Hexagonal SrAgPb from first principles

This crystal was derived from SrAgIn (P-62m) by replacing In by Pb.

Method
r2SCAN: meta-GGA DFT (our DFT code), gave the structure
PBEsol: plane-wave DFT (our DFT code), relaxed for itself
PET-MAD-S 1.6: machine-learned potential, relaxed for itself
HSE12s: hybrid DFT (our DFT code), relaxed for itself

Computing times, on virtual CPUs of a shared AMD EPYC server
Method | k-points | One run
r2SCAN (our DFT code) | 5×5×7 | 79 s on 1 CPU
PBEsol (our DFT code) | 5×5×7 | 46 s on 1 CPU
r2SCAN+SOC (our DFT code) | 5×5×7 | 98 s on 2 CPUs
HSE06 (our DFT code) | 5×5×7 | 2.2 min on 8 CPUs
HSE12s (our DFT code) | 5×5×7 | 78 s on 8 CPUs
PET-MAD-S 1.6 | n/a | under 1 s on 1 CPU
One run is the wall time to compute the 9-atom cell from scratch, at fixed geometry with those k-points, plus any analysis of its bands, orbitals and charges, which differs between methods.

HSE12s tends to make a metal's bands too wide and its moments too large, so a GGA is often nearer to measurement. HSE12s is a refit of the screened hybrid HSE06, with more exact exchange of half the range. The density of states is a broadened average over interpolated bands, and can be 20% or more from the value at the Fermi level itself.

Properties
Property | Method and value
Formation energy (eV/atom) | r2SCAN gives −0.428, PBEsol gives −0.383, PET-MAD-S 1.6 gives −0.434
Volume per atom (Å³) | r2SCAN gives 28.30, PBEsol gives 27.24, PET-MAD-S 1.6 gives 28.66, HSE12s gives 28.90
Bulk modulus (GPa) | r2SCAN gives 42, PBEsol gives 44, PET-MAD-S 1.6 gives 37
Density of states at E_F (states/eV per atom) | r2SCAN gives 0.42, PBEsol gives 0.43, HSE12s gives 0.39
Shear modulus (GPa) | r2SCAN gives 20, PBEsol gives 23, PET-MAD-S 1.6 gives 13
Debye temperature from elasticity (K) | r2SCAN gives 175, PBEsol gives 183, PET-MAD-S 1.6 gives 142
Highest phonon at Γ (cm⁻¹) | PBEsol gives 122, PET-MAD-S 1.6 gives 118

It has no band gap in r2SCAN. It has none in HSE06 or HSE12s either. VdW-DF2 in the program VASP disagrees on the volume per atom, giving 32.02 Å³.

Stability
At 0 K, PBEsol finds no imaginary vibration at the zone centre.

Structure
The crystal is hexagonal, P-62m (No. 189), with a = 8.366 Å, c = 4.202 Å. Its sites are Sr 3f (0, 0.6048, 0); Ag 1a (0, 0, 0), 2d (1/3, 2/3, 1/2); Pb 3g (0, 0.2629, 1/2).